Sc4AlGaN6 (Cm)

This crystal was built from Sc2AlN3 (Cmc21; itself made from InGa2N3 by substitution) by replacing 50% of the Al by Ga in an ordered pattern.

Method
Structure relaxed by PBEsol in the program VASP. Also run on that structure: G0W0@PBE (VASP). Relaxed separately: the machine-learned potential SevenNet-l3i5.

Computing times, on virtual CPUs of a shared server
Method | k-points | One run
PBEsol (VASP) | 5×5×6 | 6.6 min on 1 CPU
mBJ (VASP) | 5×5×6 | 24 min on 2 CPUs
PBE0 (VASP) | 3×3×3 | 6.4 min on 8 CPUs
G0W0@PBE (VASP) | 2×2×3 | 9.7 min on 16 CPUs
SevenNet-l3i5 | n/a | under 1 s on 1 CPU
One run is the wall time to compute the 12-atom cell from scratch, at fixed geometry with those k-points, plus any analysis of its bands, orbitals and charges, which differs between methods.

The G0W0@PBE gap is rough, as its k-mesh is coarse.

Properties
Property | Method and value
Band gap (eV) | PBEsol gives 0.82, G0W0@PBE gives 2.07
Formation energy (eV/atom) | PBEsol gives −1.554, SevenNet-l3i5 gives −1.447
Volume per atom (Å³) | PBEsol gives 12.30, SevenNet-l3i5 gives 12.69
Bulk modulus (GPa) | SevenNet-l3i5 gives 145
Harmonic-mean electron mass (m_e) | PBEsol gives 0.502
Harmonic-mean hole mass (m_e) | PBEsol gives 0.43

In PBEsol the gap is direct; the valence edge is mainly N p; the conduction edge is mainly Sc d. mBJ in the program VASP disagrees on the harmonic-mean electron mass, giving 0.670 m_e. The hybrid PBE0 in the program VASP disagrees on the band gap, giving 2.73 eV.

Stability
At 0 K, PBEsol finds no imaginary vibration at the zone centre.

Structure
The crystal is monoclinic (Cm). Its primitive cell in POSCAR format:
Sc4AlGaN6
1.0
5.3455 -3.0816 0.0012
5.3455 3.0816 -0.0012
0 -0.0018 4.4818
N Ga Al Sc
6 1 1 4
Direct
0.9817 0.3312 0.4276
0.6688 0.0183 0.4276
0.011 0.6681 0.9276
0.3319 0.989 0.9276
0.3596 0.6404 0.4119
0.6468 0.3532 0.9044
0.3358 0.6642 0.9525
0.6644 0.3356 0.4573
0.9885 0.3359 0.9351
0.6641 0.0115 0.9351
0.0117 0.6641 0.4346
0.3359 0.9883 0.4346